Relaxed structures: CaZnGe2O6

Films of CaZnGe2O6 with (001) faces were cut to different thicknesses. Each has the bulk's composition, and bare surfaces. The in-plane lattice was held at the bulk's, and all atoms relaxed.

CaZnGe2O6 (C2/c), relaxed in HSE06:
{"group": "C2/c", "cell": {"a": 10.191, "b": 9.034, "c": 5.448, "beta": 105.49}, "sites": [["Ca", "4e", 0, 0.1991, 0.75], ["Ge", "8f", 0.215, 0.0973, 0.2747], ["O", "8f", 0.1095, 0.4081, 0.6342], ["O", "8f", 0.1364, 0.26, 0.1579], ["O", "8f", 0.1424, 0.0291, 0.517], ["Zn", "4e", 0, 0.4073, 0.25]]}

CaZnGe2O6 (C2/c), relaxed in r2SCAN+SOC:
{"group": "C2/c", "cell": {"a": 10.172, "b": 8.957, "c": 5.434, "beta": 105.25}, "sites": [["Ca", "4e", 0, 0.1957, 0.75], ["Ge", "8f", 0.2157, 0.0985, 0.2734], ["O", "8f", 0.1085, 0.4076, 0.6341], ["O", "8f", 0.1371, 0.263, 0.1563], ["O", "8f", 0.1413, 0.0296, 0.5157], ["Zn", "4e", 0, 0.4085, 0.25]]}

The (001) surface of CaZnGe2O6 (C2/c), 5.2 Å film, relaxed in HSE06:
20
Lattice="6.8135 0.0365 0 -0.8584 6.7593 0 0 0 18.0734" pbc="T T F"
O 6.464 0.955 6.685
O 0.184 5.03 7.008
Zn 2.236 5.127 7.293
Ge 5.651 6.163 7.354
O 4.164 5.255 7.602
Ca -0.31 2.878 7.653
O 2.037 3.171 7.669
O 2.666 0.274 8.064
Ge 2.961 1.997 8.482
O 4.617 2.27 8.869
O -0.808 6.406 9.204
Ge 0.848 6.679 9.592
O 2.002 1.643 10.009
O 1.772 5.505 10.404
Ca 4.12 5.798 10.42
O -0.355 3.421 10.471
Ge 4.972 2.55 10.719
Zn 1.573 3.549 10.78
O 3.625 3.646 11.065
O 5.017 0.999 11.389

The (001) surface of CaZnGe2O6 (C2/c), 5.2 Å film, relaxed in PBEsol:
20
Lattice="6.7676 -0.0001 0 -0.8887 6.709 0 0 0 18.0734" pbc="T T F"
O 6.411 0.977 6.663
O 0.244 5.038 6.874
Zn 2.252 5.102 7.224
Ge 5.618 6.093 7.246
O 4.185 5.056 7.322
Ca -0.388 2.94 7.544
O 1.956 3.182 7.711
O 2.72 0.275 8.055
Ge 2.918 2.023 8.528
O 4.586 2.348 8.935
O 5.919 6.238 9.138
Ge 0.819 6.563 9.545
O 1.906 1.601 10.019
O 1.782 5.403 10.363
Ca 4.126 5.645 10.53
Ge 4.887 2.493 10.828
O -0.448 3.529 10.751
Zn 1.486 3.484 10.85
O 3.493 3.547 11.2
O 4.983 0.899 11.41

The (001) surface of CaZnGe2O6 (C2/c), 5.2 Å film, relaxed in r2SCAN:
20
Lattice="6.778 0.0162 0 -0.8739 6.7215 0 0 0 18.0734" pbc="T T F"
O 6.404 0.948 6.667
O 0.179 5.013 6.984
Zn 2.206 5.104 7.294
Ge 5.6 6.118 7.335
O 4.13 5.176 7.598
Ca -0.334 2.883 7.662
O 2.004 3.161 7.681
O 2.656 0.266 8.053
Ge 2.938 1.99 8.486
O 4.596 2.237 8.886
O 5.946 6.393 9.187
Ge 0.826 6.623 9.587
O 1.982 1.625 10.02
O 1.76 5.452 10.393
Ca 4.098 5.731 10.411
O -0.366 3.437 10.475
Ge 4.942 2.511 10.739
Zn 1.558 3.509 10.78
O 3.585 3.6 11.089
O 5.012 0.959 11.407

The (001) surface of CaZnGe2O6 (C2/c), 7.9 Å film, relaxed in HSE06:
30
Lattice="6.8135 0.0365 0 -0.8584 6.7593 0 0 0 20.6939" pbc="T T F"
O 0.939 0.215 7.005
O 2.472 2.601 6.986
O 5.119 4.541 7.099
Ca -0.159 2.529 7.568
Ge 2.431 1.034 7.721
Zn 3.173 4.399 7.691
Ge -0.545 5.536 7.87
O 2.763 6.594 7.997
O 0.708 4.438 8.456
O 5.184 2.215 9.14
O 1.539 1.582 9.254
O 5.631 6.285 9.355
O 3.297 4.361 9.701
Ge 4.477 3.217 10.312
Zn 1.397 4.3 10.347
Ca 3.572 6.782 10.347
Ge 0.778 0.452 10.382
O 1.208 6.191 10.993
O 3.667 1.999 11.339
O 5.498 4.121 11.44
O 6.505 1.058 11.554
O 1.625 3.636 12.238
O 3.492 5.955 12.697
Ge 2.877 2.537 12.824
Ge 4.837 4.933 12.973
Zn 1.262 6.074 13.003
Ca -0.154 2.525 13.126
O 2.005 1.262 13.595
O 4.221 3.346 13.689
O -0.429 5.142 13.708

The (001) surface of CaZnGe2O6 (C2/c), 7.9 Å film, relaxed in PBEsol:
30
Lattice="6.7676 -0.0001 0 -0.8887 6.709 0 0 0 20.6939" pbc="T T F"
O 0.924 0.231 6.992
O 2.442 2.603 6.967
O 5.041 4.438 7.101
Ca -0.181 2.486 7.563
Ge 2.432 1.038 7.731
Zn 3.092 4.373 7.71
Ge -0.572 5.485 7.869
O 2.732 6.522 8.002
O 0.706 4.382 8.447
O 5.121 2.133 9.13
O 1.518 1.621 9.265
O 5.544 6.188 9.363
O 3.244 4.335 9.715
Ca 4.401 -0.001 10.347
Ge 4.437 3.174 10.302
Zn 1.339 4.229 10.347
Ge 0.776 0.452 10.392
O 1.195 6.131 10.979
O 3.618 1.945 11.331
O 5.499 4.063 11.429
O 6.422 0.993 11.564
O 1.574 3.621 12.247
O 3.43 5.91 12.692
Ge 2.835 2.498 12.825
Ge 4.8 4.892 12.963
Zn 1.252 5.985 12.984
Ca -0.189 2.493 13.131
O 1.949 1.217 13.593
O 4.199 3.292 13.702
O -0.417 5.108 13.727

The (001) surface of CaZnGe2O6 (C2/c), 7.9 Å film, relaxed in r2SCAN:
30
Lattice="6.778 0.0162 0 -0.8739 6.7215 0 0 0 20.6939" pbc="T T F"
O 0.93 0.227 7.004
O 2.458 2.603 6.98
O 5.055 4.488 7.107
Ca -0.186 2.499 7.542
Ge 2.426 1.042 7.73
Zn 3.097 4.399 7.708
Ge -0.563 5.501 7.868
O 2.739 6.549 7.994
O 0.708 4.405 8.442
O 5.143 2.171 9.137
O 1.531 1.603 9.266
O 5.58 6.224 9.357
O 3.255 4.336 9.715
Ge 4.446 3.191 10.306
Zn 1.348 4.237 10.347
Ca 3.532 6.729 10.347
Ge 0.778 0.45 10.388
O 1.196 6.14 10.979
O 3.636 1.972 11.337
O 5.49 4.089 11.428
O 6.453 1.023 11.557
O 1.599 3.625 12.252
O 3.457 5.92 12.7
Ge 2.852 2.508 12.826
Ge 4.818 4.902 12.964
Zn 1.279 5.992 12.986
Ca -0.174 2.488 13.152
O 1.984 1.223 13.587
O 4.206 3.312 13.69
O -0.418 5.122 13.714

The (001) surface of CaZnGe2O6 (C2/c), 10.5 Å film, relaxed in HSE06:
40
Lattice="6.8135 0.0365 0 -0.8584 6.7593 0 0 0 23.3145" pbc="T T F"
O 2.222 2.469 6.975
O 0.66 0.15 7.067
O 4.865 4.421 7.223
Ca 6.355 2.425 7.557
Ge 2.21 0.925 7.726
Zn 2.828 4.262 7.756
Ge 6.065 5.457 7.897
O 2.497 6.425 7.917
O 0.561 4.319 8.325
O 4.808 1.897 9.045
O 1.431 1.454 9.349
O 5.528 6.17 9.449
O 3.122 4.157 9.756
Ge 4.447 3.09 10.236
Ca 3.338 6.596 10.156
Zn 1.003 4.048 10.333
Ge 0.756 0.245 10.437
O 5.889 3.741 10.941
O 1.193 6.003 10.991
O 3.764 1.995 11.543
O 6.645 0.898 11.771
O 1.543 3.613 12.324
O 3.66 5.912 12.373
Ge 2.838 2.612 12.878
Zn 1.733 5.569 12.981
Ge 5.103 6.563 13.078
Ca 6.212 3.057 13.159
O -0.386 5.46 13.558
O 4.022 3.483 13.865
O 2.164 1.403 13.965
O 5.6 0.997 14.27
O 2.175 5.297 14.989
O 0.239 3.191 15.398
Ge 3.485 4.196 15.417
Ge 1.384 1.932 15.589
Zn -0.092 5.354 15.559
Ca 4.053 0.468 15.758
O 4.685 5.232 16.091
O 2.935 2.707 16.247
O 1.373 0.388 16.339

The (001) surface of CaZnGe2O6 (C2/c), 10.5 Å film, relaxed in PBEsol:
40
Lattice="6.7676 -0.0001 0 -0.8887 6.709 0 0 0 23.3145" pbc="T T F"
O 2.21 2.489 6.961
O 0.672 0.184 7.059
O 4.802 4.341 7.222
Ca 6.321 2.366 7.567
Ge 2.242 0.947 7.743
Zn 2.787 4.253 7.761
Ge 6.005 5.394 7.895
O 2.487 6.366 7.933
O 0.56 4.285 8.32
O 4.733 1.86 9.017
O 1.424 1.507 9.366
O 5.439 6.103 9.452
O 3.059 4.146 9.767
Ge 4.398 3.067 10.222
Ca 3.288 6.549 10.181
Zn 0.994 4.001 10.32
Ge 0.76 0.262 10.446
O 5.851 3.709 10.94
O 1.169 5.957 11.001
O 3.747 1.933 11.536
O 6.576 0.882 11.779
O 1.497 3.567 12.313
O 3.583 5.814 12.375
Ge 2.795 2.552 12.868
Zn 1.672 5.523 12.994
Ca 6.146 2.975 13.133
Ge 5.036 6.456 13.093
O -0.392 5.378 13.547
O 2.131 1.308 13.948
O 3.995 3.42 13.862
O 5.59 0.955 14.297
O 2.106 5.239 14.994
O 0.179 3.157 15.382
Ge 3.43 4.13 15.419
Ge 1.313 1.867 15.571
Zn -0.12 5.271 15.554
Ca 4.002 0.449 15.747
O 4.632 5.183 16.093
O 2.884 2.63 16.255
O 1.346 0.326 16.353

The (001) surface of CaZnGe2O6 (C2/c), 10.5 Å film, relaxed in r2SCAN:
40
Lattice="6.778 0.0162 0 -0.8739 6.7215 0 0 0 23.3145" pbc="T T F"
O 2.224 2.485 6.974
O 0.671 0.176 7.07
O 4.816 4.388 7.225
Ca 6.317 2.394 7.54
Ge 2.227 0.947 7.741
Zn 2.79 4.271 7.761
Ge 6.022 5.422 7.898
O 2.489 6.392 7.926
O 0.56 4.303 8.321
O 4.761 1.883 9.031
O 1.434 1.487 9.366
O 5.476 6.133 9.449
O 3.081 4.146 9.766
Ge 4.413 3.078 10.228
Ca 3.307 6.568 10.178
Zn 1.004 4.01 10.325
Ge 0.758 0.261 10.444
O 5.86 3.726 10.932
O 1.173 5.972 10.999
O 3.754 1.959 11.54
O 6.592 0.886 11.775
O 1.521 3.579 12.315
O 3.612 5.841 12.382
Ge 2.81 2.569 12.871
Zn 1.69 5.541 12.99
Ca 6.165 2.999 13.137
Ge 5.059 6.489 13.086
O -0.387 5.405 13.548
O 2.134 1.342 13.948
O 3.996 3.434 13.865
O 5.585 0.963 14.284
O 2.134 5.248 14.994
O 0.205 3.159 15.389
Ge 3.45 4.145 15.417
Ge 1.34 1.882 15.574
Zn -0.097 5.28 15.553
Ca 4.029 0.451 15.774
O 4.656 5.179 16.089
O 2.897 2.653 16.244
O 1.344 0.344 16.34

The (001) surface of CaZnGe2O6 (C2/c), 10.5 Å film, relaxed in r2SCAN+SOC:
40
Lattice="6.7768 0.0157 0 -0.8742 6.7202 0 0 0 23.3145" pbc="T T F"
O 2.223 2.484 6.973
O 0.671 0.175 7.069
O 4.814 4.385 7.224
Ca 6.315 2.392 7.539
Ge 2.227 0.946 7.74
Zn 2.789 4.268 7.76
Ge 6.02 5.419 7.896
O 2.488 6.389 7.925
O 0.56 4.301 8.32
O 4.76 1.881 9.032
O 1.433 1.487 9.366
O 5.474 6.13 9.447
O 3.08 4.144 9.766
Ge 4.413 3.077 10.229
Ca 3.306 6.566 10.178
Zn 1.004 4.008 10.325
Ge 0.757 0.26 10.442
O 5.86 3.726 10.933
O 1.172 5.971 10.999
O 3.756 1.96 11.543
O 6.588 0.885 11.772
O 1.52 3.578 12.315
O 3.61 5.838 12.382
Ge 2.81 2.569 12.872
Zn 1.689 5.541 12.989
Ca 6.163 2.998 13.136
Ge 5.057 6.488 13.085
O -0.387 5.405 13.548
O 2.134 1.342 13.949
O 3.995 3.434 13.867
O 5.583 0.963 14.283
O 2.133 5.248 14.994
O 0.204 3.159 15.389
Ge 3.449 4.145 15.418
Ge 1.34 1.883 15.575
Zn -0.096 5.28 15.554
Ca 4.028 0.452 15.775
O 4.655 5.18 16.091
O 2.896 2.653 16.245
O 1.344 0.345 16.342
